Tetragonal CaNi2Ag from first principles

The starting structure is that of MgNdSi2 (I41/amd), with Si replaced by Ni, Mg replaced by Ag, and Nd replaced by Ca.

VASP relaxed the atoms and the lattice in PBE, with PBE PAW potentials (Ca_pv, Ni_pv, Ag), a 520 eV cutoff, Gaussian smearing of 0.1 eV and 6×6×6 k-points along the computed cell's own vectors. The spins are collinear and spin–orbit coupling is left out, so no moment has an orbital part. An atom's moment is the part within a sphere round it, so the atoms' moments needn't add up to the cell's.

Computing times, on virtual CPUs of a shared server
Method | k-points | Work | Runs | Total CPU time
PBE (VASP) | 6×6×6 | 1 cell of 16 atoms, relaxed | 5 | 5.3 h
A total includes any relaxation, mostly from another method's geometry, and further runs for band edges, spin states, other properties or references, whose cells and meshes can differ.

The PBE formation energy is against the pure elements, each relaxed by the same method, and has no fitted corrections. In a test on known compounds, such values lay typically 0.05 eV per atom from measured enthalpies, and over 0.18 in one case of ten. It doesn't show whether the crystal is stable against other compounds.

The crystal is tetragonal (I41/amd). Its 16-atom cell in JSON:
{"lattice_angstrom": [[0.0, -4.0999, 0.0], [-4.0999, 0.0, 0.0], [2.0499, -2.0499, -17.2405]], "species": ["Ca", "Ca", "Ca", "Ca", "Ni", "Ni", "Ni", "Ni", "Ni", "Ni", "Ni", "Ni", "Ag", "Ag", "Ag", "Ag"], "fractional": [[0.3261, 0.1739, 0.3478], [0.1739, 0.3261, 0.6522], [0.5761, 0.4239, 0.8478], [0.4239, 0.5761, 0.1522], [0.7038, 0.7962, 0.5925], [0.8886, 0.1114, 0.2227], [0.7962, 0.7038, 0.4075], [0.0462, 0.9538, 0.9075], [0.1114, 0.8886, 0.7773], [0.9538, 0.0462, 0.0925], [0.6386, 0.8614, 0.7227], [0.8614, 0.6386, 0.2773], [0.7503, 0.2497, 0.4995], [0.5003, 0.9997, 0.9995], [0.9997, 0.5003, 0.0005], [0.2497, 0.7503, 0.5005]]}

Spin moments in μB, in the same order of atoms:
PBE: 0.00 0.00 0.00 0.00 0.00 0.00 0.00 0.00 0.00 0.00 0.00 0.00 0.00 0.00 0.00 0.00

Net spin moment of the 16-atom cell: PBE gives 0.00 μB
Formation energy: PBE gives −0.024 eV/atom
Volume: PBE gives 18.11 Å³ per atom

In PBE the state given has no atom with a moment of 0.1 μB or more, and no gap or one of under 0.1 eV. Its spins started with sizes of 1.5 μB on Ni. The crystal was first relaxed from a start with parallel spins, and two other patterns of signs were then tried at that geometry. Both ended with much the same moments as the first. An order that wasn't tried may lie lower. The relaxation kept the symmetry of the atoms and their starting spins. Any distortions of under 0.02 Å were then averaged out.